Crystal record: Fe3PtNi4 (P4/mmm)

The starting structure is that of Ni (Fm-3m), with 3/8 of the Ni replaced by Fe and 1/8 of the Ni replaced by Pt in one ordered arrangement.

Structure relaxed by PBEsol in the program VASP. Relaxed separately: the machine-learned potential MACE-MPA-0.

Computing times, on virtual CPUs of a shared server
Method | k-points | One run
PBEsol (VASP) | 7×7×10 | 4.3 min on 1 CPU
MACE-MPA-0 | n/a | under 1 s on 1 CPU
One run is the wall time to compute the 8-atom cell from scratch, at fixed geometry with those k-points, plus any analysis of its bands, orbitals and charges, which differs between methods.

The density of states is a broadened average over interpolated bands, and can be 20% or more from the value at the Fermi level itself. Bulk Fe3PtNi4 was computed with parallel spins. At its relaxed geometry under PBEsol, the lower of two antiparallel starts ends about 45 meV per magnetic atom higher, and no other order was tried. The k-mesh alone can make changes of about 3% in the density of states, so its trend here is hardly resolved.

Tetragonal, P4/mmm (No. 123), with a = 5.060 Å, c = 3.567 Å
Fe 2e (0, 1/2, 1/2), 1b (0, 0, 1/2)
Ni 4j (0.245, 0.245, 0)
Pt 1d (1/2, 1/2, 1/2)

Property | PBEsol | MACE-MPA-0
Formation energy (eV/atom) | −0.088 | −0.097
Spin moment per atom (μB) | 1.41 | n/a
Volume per atom (Å³) | 11.42 | 11.97
Bulk modulus (GPa) | n/a | 202
Density of states at E_F (states/eV per atom) | 0.76 | n/a

It has no band gap in PBEsol, and the states at the Fermi level are mainly Ni d and Fe d.

At 0 K, MACE-MPA-0 finds no imaginary vibration in a supercell of 64 atoms.